Computed properties of SrV2Al9 (P6/mmm)

This crystal was modelled from SrMn2Al9 (P6/mmm) by replacing Mn by V.

The geometry is from r2SCAN (VASP, 500 eV cutoff) under symmetry constraints. Single-point runs followed with PBEsol+SOC (VASP). Values from PBEsol (VASP) and the machine-learned potential PET-OMat-S follow a separate relaxation.

Computing times, on virtual CPUs of a shared Intel Xeon server
Method | k-points | One run
r2SCAN (VASP) | 5×5×9 | not given
r2SCAN (GPAW) | 5×5×9 | 3.3 min on 6 CPUs
PBEsol (VASP) | 5×5×9 | not given
PBEsol+SOC (VASP) | 5×5×9 | not given
revTPSS (VASP) | 5×5×9 | not given
PET-OMat-S | n/a | under 1 s on 1 CPU
PBEsol+DMFT (w2dynamics) | 12×4×4 | not given
One run is the wall time to compute the 12-atom cell from scratch, at fixed geometry with those k-points, plus any analysis of its bands, orbitals and charges, which differs between methods. DMFT's k-points and times are for primitive cells, which can have fewer atoms, and one run covers its bands and all the iterations of its loop.

The cell's proportions changed by 41% as it relaxed. A machine-learned potential finds that this structure, once disturbed, distorts and gains at least 5 meV per atom. The density of states is a broadened average over interpolated bands, and can be 20% or more from the value at the Fermi level itself.

data_SrV2Al9
_symmetry_space_group_name_H-M 'P6/mmm'
_symmetry_Int_Tables_number 191
_cell_length_a 9.013
_cell_length_b 9.013
_cell_length_c 2.917
_cell_angle_alpha 90
_cell_angle_beta 90
_cell_angle_gamma 120
loop_
_atom_site_label
_atom_site_fract_x
_atom_site_fract_y
_atom_site_fract_z
Al1 0 0.5 0
Al2 0.1881 0.3763 0.5
V1 0.3333 0.6667 0
Sr1 0 0 0

Method | Formation energy (eV/atom) | Volume per atom (Å³) | Bulk modulus (GPa) | Density of states within 0.4 eV of E_F (states/eV per atom)
r2SCAN | −0.104 | 17.10 | n/a | 0.45
PBEsol | −0.100 | 17.09 | n/a | 0.52
PBEsol+SOC | n/a | n/a | n/a | 0.50
PET-OMat-S | −0.125 | 17.64 | 76 | n/a

It has no band gap in r2SCAN, and the states at the Fermi level are mainly V d. Dynamical mean-field theory (PBEsol+DMFT in w2dynamics; U = 4.9 eV and J = 0.64 eV on V d) describes the paramagnet at 600 K. Such results depend on U and J. The paramagnet is a Fermi liquid. It has a mass enhancement of 1.2 and no large unscreened d moment.

At 0 K, PET-OMat-S finds it unstable, with imaginary vibration in a supercell of 48 atoms (down to 151i cm⁻¹).